Relaxed structures: UNCl

The amount of Se in UNCl was varied, by putting it in place of one Cl atom in cells of 48, 24 and 12 atoms. In each cell the atoms and the lattice relaxed.

UNCl (P4/nmm), spin-polarized, relaxed in PBEsol+U (VASP):
{"group": "P4/nmm", "origin": 2, "cell": {"a": 3.956, "c": 6.89}, "sites": [["Cl", "2c", 0.25, 0.25, 0.3787], ["N", "2a", 0.25, 0.75, 0], ["U", "2c", 0.25, 0.25, 0.8334]]}

UNCl (P4/nmm), spin-polarized, relaxed in OFR2 (VASP):
{"group": "P4/nmm", "origin": 2, "cell": {"a": 3.831, "c": 7.166}, "sites": [["Cl", "2c", 0.25, 0.25, 0.3692], ["N", "2a", 0.25, 0.75, 0], ["U", "2c", 0.25, 0.25, 0.8374]]}

Se substituting for Cl in UNCl (P4/nmm), 6.25% Se, spin-polarized, relaxed in PBEsol (our DFT code):
{"group": "I4mm", "cell": {"a": 10.786, "c": 13.902}, "sites": [["Cl", "2a", 0, 0, 0.0616], ["Cl", "4b", 0, 0.5, 0.0601], ["Cl", "8c", 0.2499, 0.2499, 0.0611], ["Cl", "8d", 0, 0.2509, 0.1885], ["Cl", "8d", 0, 0.2548, 0.6903], ["N", "8c", 0.1248, 0.1248, 0.874], ["N", "8c", 0.1252, 0.1252, 0.373], ["N", "16e", 0.1253, 0.3746, 0.3759], ["Se", "2a", 0, 0, 0.5615], ["U", "2a", 0, 0, 0.291], ["U", "2a", 0, 0, 0.7889], ["U", "4b", 0, 0.5, 0.2939], ["U", "8c", 0.25, 0.25, 0.7923], ["U", "8d", 0, 0.2469, 0.4588], ["U", "8d", 0, 0.2493, 0.9574]]}

Se substituting for Cl in UNCl (P4/nmm), 12.5% Se, spin-polarized, relaxed in PBEsol (our DFT code):
{"group": "I4mm", "cell": {"a": 7.624, "c": 13.85}, "sites": [["Cl", "2a", 0, 0, 0.815], ["Cl", "4b", 0, 0.5, 0.3139], ["Cl", "8c", 0.2459, 0.2459, 0.6852], ["N", "8d", 0, 0.2507, 0], ["N", "8d", 0, 0.2507, 0.5011], ["Se", "2a", 0, 0, 0.3135], ["U", "2a", 0, 0, 0.0838], ["U", "2a", 0, 0, 0.5836], ["U", "4b", 0, 0.5, 0.083], ["U", "8c", 0.2478, 0.2478, 0.4162]]}

Se substituting for Cl in UNCl (P4/nmm), 25% Se, spin-polarized, relaxed in PBEsol (our DFT code):
12
Lattice="0 -3.8046 3.8046 0 -3.8046 -3.8046 6.9228 3.8046 0" pbc="T T T"
Cl 2.545 -3.805 -1.902
N 0.017 -1.902 -1.91
U 5.752 0 -1.902
U 1.184 -5.707 0
N 0.017 -3.812 0
U 1.134 -1.902 0
Cl 4.358 -1.902 0
N 0.017 0.007 0
Se 4.355 1.902 0
Cl 2.545 -3.805 1.902
N 0.017 -1.902 1.91
U 5.752 0 1.902

Se substituting for Cl in UNCl (P4/nmm), 25% Se, spin-polarized, relaxed in OFR2 (VASP):
12
Lattice="0 -3.8341 3.8341 0 -3.8341 -3.8341 6.9883 3.8341 0" pbc="T T T"
Cl 2.582 -3.834 -1.917
N 0.021 -1.917 -1.92
U 5.778 0 -1.917
U 1.221 -5.751 0
N 0.021 -3.837 0
U 1.104 -1.917 0
Cl 4.433 -1.917 0
N 0.021 0.003 0
Se 4.391 1.917 0
Cl 2.582 -3.834 1.917
N 0.021 -1.917 1.92
U 5.778 0 1.917
